Computed properties of LaCrH6 (R-3m)

LaCrH6 was derived from LaRhH6 (R-3m) by replacing Rh by Cr.

Structure relaxed by r2SCAN in our DFT code. Relaxed separately: the hybrid HSE06 (our DFT code) and PBEsol (our DFT code).

Computing times, on virtual CPUs of a shared AMD EPYC server
Method | k-points | One run
r2SCAN (our DFT code) | 11×11×11 | 72 s on 1 CPU
PBEsol (our DFT code) | 11×11×11 | 41 s on 1 CPU
r2SCAN+SOC (VASP) | 11×11×11 | not given
r2SCAN+rVV10 (our DFT code) | 11×11×11 | 34 s on 1 CPU
DD-r2SCANH (our DFT code) | 6×6×6 | 64 s on 2 CPUs
HSE06 (our DFT code) | 10×10×10 | 38 s on 8 CPUs
RPA@r2SCAN (VASP) | n/a | not given
PBEsol+DMFT (w2dynamics) | 12×12×12 | not given
One run is the wall time to compute the 8-atom cell from scratch, at fixed geometry with those k-points, plus any analysis of its bands, orbitals and charges, which differs between methods. One run of DD-r2SCANH (our DFT code) leaves out the run for its permittivity. The RPA's time for a cell covers about twenty starts of its program, on the primitive cell and several k-meshes, which count as one run. DMFT's k-points and times are for primitive cells, which can have fewer atoms, and one run covers its bands and all the iterations of its loop.

Bulk LaCrH6 was computed with parallel spins. At its relaxed geometry under PBEsol, the lower of two antiparallel starts ends about 20 meV per magnetic atom lower, so the moment, gap and stability given are not the ground state's.

The crystal is trigonal (R-3m). Its primitive cell in extended XYZ format, in Å:
8
Lattice="2.3181 1.3384 4.1253 -2.3181 1.3384 4.1253 0 -2.6767 4.1253" pbc="T T T"
H -1.185 0.684 7.172
H 1.185 -0.684 5.204
H 0 -1.369 7.172
H 0 1.369 5.204
H 1.185 0.684 7.172
H -1.185 -0.684 5.204
Cr 0 0 6.188
La 0 0 0

At 0 K, PBEsol finds no imaginary vibration at the zone centre, though the machine-learned potential MACE-MPA-0 finds it unstable, with imaginary vibration in a supercell of 64 atoms (down to 249i cm⁻¹). The RPA's numerical error is about 5 meV per atom in a crystal with a clear gap and 15 in one without (40 in a magnetic metal), or at times three times that, so it doesn't resolve smaller differences. Its formation energies count from magnetic elements whose own energies can be 0.1 to 0.2 eV per atom off. In RPA@r2SCAN (VASP), at the r2SCAN geometry, this crystal's formation energy from the elements is −0.188 eV/atom.

Band gap (eV): r2SCAN gives 1.19, HSE06 gives 1.70, PBEsol gives 0.43
Formation energy (eV/atom): r2SCAN gives −0.310, HSE06 gives −0.310, PBEsol gives −0.223
Spin moment per atom (μB): r2SCAN gives 0.38, HSE06 gives 0.38, PBEsol gives 0.38
Volume per atom (Å³): r2SCAN gives 9.60, HSE06 gives 9.56, PBEsol gives 8.98
Bulk modulus (GPa): r2SCAN gives 60, HSE06 gives 60, PBEsol gives 59

In r2SCAN the valence edge is mainly H s; the conduction edge is mainly La d and Cr d. Dynamical mean-field theory (PBEsol+DMFT in w2dynamics; U = 4.5 eV and J = 0.7 eV on Cr d; no 4f states) describes the paramagnet at 600 K. Such results depend on U and J, and a gap is typically 0.6 eV off. The paramagnet is an insulator, whose gap is set by a wide band with few states. It has a gap of about 0.9 eV and unscreened d moments of up to 3.2 μB.